Triclinic Ca4Mg6Zn3In from first principles

This crystal was derived from Ca2Mg3Zn2 (C2/m) by replacing 25% of the Zn by In in an ordered pattern.

We optimised the atoms and lattice with plane-wave r2SCAN. For comparison we relaxed it with the hybrid HSE06 and PBEsol.

Computing times, on virtual CPUs of a shared AMD EPYC server
Method | k-points | One run
r2SCAN | 6×5×4 | 3.2 min on 2 CPUs
PBEsol | 6×5×4 | 2.5 min on 1 CPU
HSE06 | 6×5×4 | 3.7 min on 8 CPUs
One run is the wall time to compute the 14-atom cell from scratch, at fixed geometry with those k-points, plus any analysis of its bands, orbitals and charges, which differs between methods.

HSE06 tends to make a metal's bands too wide and its moments too large, so a GGA is often nearer to measurement. The density of states is a broadened average over interpolated bands, and can be 20% or more from the value at the Fermi level itself.

Property | Method and value
Formation energy (eV/atom) | r2SCAN gives −0.204, HSE06 gives −0.180, PBEsol gives −0.186
Volume per atom (Å³) | r2SCAN gives 25.04, HSE06 gives 25.65, PBEsol gives 24.45
Density of states within 0.4 eV of E_F (states/eV per atom) | r2SCAN gives 0.51, HSE06 gives 0.44, PBEsol gives 0.56

It has no band gap in r2SCAN. It has none in HSE06 either. r2SCAN+D4 in a DFT program has no result, as its dispersion term jumps near this geometry.

At 0 K, the machine-learned potential PET-MAD-S 1.6 finds no imaginary vibration in a supercell of 28 atoms. Its r2SCAN energy of mixing from Ca2Mg3Zn2 and Ca2Mg3In2 in the C2/m structure is +4 meV/atom.

The crystal is triclinic (P1). Its primitive cell in POSCAR format:
Ca4Mg6Zn3In
1.0
-5.4713 -2.29 0.0005
-2.3458 2.3124 -6.9717
5.4836 -6.9007 0.0137
Mg Ca In Zn
6 4 1 3
Direct
0.0033 0.9987 0.0082
0.4865 0.9978 0.4935
0.0272 0.5717 0.8446
0.5217 0.5634 0.3498
0.9861 0.4386 0.161
0.4734 0.4406 0.6459
0.5762 0.777 0.0687
0.0728 0.7778 0.5664
0.4274 0.2187 0.9386
0.9249 0.217 0.4243
0.8632 0.2044 0.7788
0.3647 0.2051 0.2818
0.1371 0.7901 0.2174
0.6355 0.799 0.7209